Tetragonal MgTi5 from first principles

This crystal was modelled from MgSc5 (P4/mmm) by replacing Sc by Ti.

How was it computed?
r2SCAN: meta-GGA DFT (our DFT code), gave the structure
PBEsol: plane-wave DFT (our DFT code), relaxed for itself

Computing times, on virtual CPUs of a shared AMD EPYC server
Method | k-points | One run
r2SCAN (our DFT code) | 12×12×3 | 26 s on 1 CPU
PBEsol (our DFT code) | 12×12×3 | 18 s on 1 CPU
rSCAN (GPAW) | 12×12×3 | not given
HSE06 (our DFT code) | 10×10×3 | 34 s on 4 CPUs
One run is the wall time to compute the 6-atom cell from scratch, at fixed geometry with those k-points, plus any analysis of its bands, orbitals and charges, which differs between methods.

The plasma energy is the unscreened one, from the bands' slopes on the Fermi surface, which was sampled on a fine grid of its own, and not on the k-mesh. It is not the plasmon's energy, which is shifted by transitions between bands. Among metals that have been measured, Drude fits to optical data mostly come within 10% of such values for simple and noble metals. They are up to about 40% lower for transition metals and their compounds, and lower still for strongly correlated ones. The mean over directions is a root mean square, and can be far from the value in any one direction: here the values in the basal plane and along c differ by a factor of up to 1.7. The resistivity is only the part that phonons cause in a perfect, ordered crystal, by the Boltzmann equation with harmonic phonons and no thermal expansion. In tests, half of 74 compounds measured 1.1 to 2 times r2SCAN's value, or 1.2 to 2.1 times PBEsol's, in part from their defects. A quarter measured more, carbides often several times as much, and a few about a third less than was computed. With a mean free path under about 3 nm a real metal's resistivity begins to saturate. That is left out, and may be why PBEsol puts titanium's and vanadium's about 25% high. Vanadium's is 60% high in r2SCAN, which makes its coupling too strong. The mean over directions is the inverse of the mean conductivity, and is near a polycrystal's value.

Where are the atoms?
The crystal is tetragonal (P4/mmm). Its primitive cell in fractional coordinates:
a, b, c = 2.869, 2.869, 13.212 Å; α, β, γ = 90°, 90°, 90°
Mg 0.5 0.5 0.5
Ti 0 0 0
Ti 0 0 0.3114
Ti 0 0 0.6886
Ti 0.5 0.5 0.1611
Ti 0.5 0.5 0.8389

What does the calculation predict?
Property | r2SCAN | PBEsol
Formation energy (eV/atom) | 0.054 | 0.052
Volume per atom (Å³) | 18.12 | 17.51
Resistivity from phonons at 300 K (mean over directions), in μΩ cm | 89.5 | 72.1
Drude plasma energy (mean over directions), in eV | 3.19 | 3.51

It has no band gap in r2SCAN, and the states at the Fermi level are mainly Ti d. It has none in HSE06 either.

What is known of its stability?
At 0 K, r2SCAN finds no imaginary vibration in a supercell of 192 atoms. In r2SCAN it is unstable against its elements.